Relaxed structures: LaNiAs

In LaNiAs, every La atom was replaced by Ce, Gd or Lu. Each began in the structure of LaNiAs, and the atoms and the lattice relaxed within its symmetry.

LaNiAs (P63/mmc), relaxed in PBEsol+U (VASP):
{"group": "P6_3/mmc", "cell": {"a": 4.124, "c": 8.101}, "sites": [["As", "2d", "1/3", "2/3", 0.75], ["La", "2a", 0, 0, 0], ["Ni", "2c", "1/3", "2/3", 0.25]]}

LaNiAs (P63/mmc), relaxed in OFR2 (VASP):
{"group": "P6_3/mmc", "cell": {"a": 4.127, "c": 8.151}, "sites": [["As", "2d", "1/3", "2/3", 0.75], ["La", "2a", 0, 0, 0], ["Ni", "2c", "1/3", "2/3", 0.25]]}

LaNiAs (P63/mmc), relaxed in vdW-DF-cx (SIESTA):
{"group": "P6_3/mmc", "cell": {"a": 4.153, "c": 8.098}, "sites": [["As", "2d", "1/3", "2/3", 0.75], ["La", "2a", 0, 0, 0], ["Ni", "2c", "1/3", "2/3", 0.25]]}

CeNiAs (P63/mmc), spin-polarized, relaxed in PBEsol+U (VASP):
{"group": "P6_3/mmc", "cell": {"a": 4.04, "c": 7.861}, "sites": [["As", "2d", "1/3", "2/3", 0.75], ["Ce", "2a", 0, 0, 0], ["Ni", "2c", "1/3", "2/3", 0.25]]}

CeNiAs (P63/mmc), spin-polarized, relaxed in OFR2 (VASP):
{"group": "P6_3/mmc", "cell": {"a": 4.054, "c": 7.966}, "sites": [["As", "2d", "1/3", "2/3", 0.75], ["Ce", "2a", 0, 0, 0], ["Ni", "2c", "1/3", "2/3", 0.25]]}

CeNiAs (P63/mmc), spin-polarized, relaxed in HSE06 (our DFT code):
{"group": "P6_3/mmc", "cell": {"a": 4.163, "c": 7.917}, "sites": [["As", "2d", "1/3", "2/3", 0.75], ["Ce", "2a", 0, 0, 0], ["Ni", "2c", "1/3", "2/3", 0.25]]}

GdNiAs (P63/mmc), spin-polarized, relaxed in PBEsol+U (VASP):
{"group": "P6_3/mmc", "cell": {"a": 4.028, "c": 7.753}, "sites": [["As", "2d", "1/3", "2/3", 0.75], ["Gd", "2a", 0, 0, 0], ["Ni", "2c", "1/3", "2/3", 0.25]]}

GdNiAs (P63/mmc), spin-polarized, relaxed in r2SCAN (our DFT code):
{"group": "P6_3/mmc", "cell": {"a": 4.033, "c": 7.906}, "sites": [["As", "2d", "1/3", "2/3", 0.75], ["Gd", "2a", 0, 0, 0], ["Ni", "2c", "1/3", "2/3", 0.25]]}

GdNiAs (P63/mmc), spin-polarized, relaxed in HSE06 (our DFT code):
{"group": "P6_3/mmc", "cell": {"a": 4.072, "c": 7.725}, "sites": [["As", "2d", "1/3", "2/3", 0.75], ["Gd", "2a", 0, 0, 0], ["Ni", "2c", "1/3", "2/3", 0.25]]}

LuNiAs (P63/mmc), relaxed in PBEsol+U (VASP):
{"group": "P6_3/mmc", "cell": {"a": 3.977, "c": 7.37}, "sites": [["As", "2d", "1/3", "2/3", 0.75], ["Lu", "2a", 0, 0, 0], ["Ni", "2c", "1/3", "2/3", 0.25]]}

LuNiAs (P63/mmc), relaxed in r2SCAN (our DFT code):
{"group": "P6_3/mmc", "cell": {"a": 3.981, "c": 7.497}, "sites": [["As", "2d", "1/3", "2/3", 0.75], ["Lu", "2a", 0, 0, 0], ["Ni", "2c", "1/3", "2/3", 0.25]]}

LuNiAs (P63/mmc), relaxed in OFR2 (VASP):
{"group": "P6_3/mmc", "cell": {"a": 3.968, "c": 7.437}, "sites": [["As", "2d", "1/3", "2/3", 0.75], ["Lu", "2a", 0, 0, 0], ["Ni", "2c", "1/3", "2/3", 0.25]]}

LuNiAs (P63/mmc), relaxed in HSE06 (our DFT code):
{"group": "P6_3/mmc", "cell": {"a": 4.034, "c": 7.327}, "sites": [["As", "2d", "1/3", "2/3", 0.75], ["Lu", "2a", 0, 0, 0], ["Ni", "2c", "1/3", "2/3", 0.25]]}

LuNiAs (P63/mmc), relaxed in vdW-DF-cx (SIESTA):
{"group": "P6_3/mmc", "cell": {"a": 4.007, "c": 7.341}, "sites": [["As", "2d", "1/3", "2/3", 0.75], ["Lu", "2a", 0, 0, 0], ["Ni", "2c", "1/3", "2/3", 0.25]]}

GdNiAs (P63/mmc), held on the lattice of LaNiAs, spin-polarized, relaxed in PBEsol (our DFT code):
{"group": "P6_3/mmc", "cell": {"a": 4.118, "c": 8.116}, "sites": [["As", "2d", "1/3", "2/3", 0.75], ["Gd", "2a", 0, 0, 0], ["Ni", "2c", "1/3", "2/3", 0.25]]}

GdNiAs (P63/mmc), held on the lattice of LaNiAs, spin-polarized, relaxed in PBEsol+U (VASP):
{"group": "P6_3/mmc", "cell": {"a": 4.124, "c": 8.101}, "sites": [["As", "2d", "1/3", "2/3", 0.75], ["Gd", "2a", 0, 0, 0], ["Ni", "2c", "1/3", "2/3", 0.25]]}

GdNiAs (P63/mmc), held on the lattice of LaNiAs, spin-polarized, relaxed in r2SCAN (our DFT code):
{"group": "P6_3/mmc", "cell": {"a": 4.154, "c": 8.248}, "sites": [["As", "2d", "1/3", "2/3", 0.75], ["Gd", "2a", 0, 0, 0], ["Ni", "2c", "1/3", "2/3", 0.25]]}

GdNiAs (P63/mmc), held on the lattice of LaNiAs, spin-polarized, relaxed in OFR2 (VASP):
{"group": "P6_3/mmc", "cell": {"a": 4.127, "c": 8.151}, "sites": [["As", "2d", "1/3", "2/3", 0.75], ["Gd", "2a", 0, 0, 0], ["Ni", "2c", "1/3", "2/3", 0.25]]}

GdNiAs (P63/mmc), held on the lattice of LaNiAs, spin-polarized, relaxed in HSE06 (our DFT code):
{"group": "P6_3/mmc", "cell": {"a": 4.186, "c": 8.042}, "sites": [["As", "2d", "1/3", "2/3", 0.75], ["Gd", "2a", 0, 0, 0], ["Ni", "2c", "1/3", "2/3", 0.25]]}
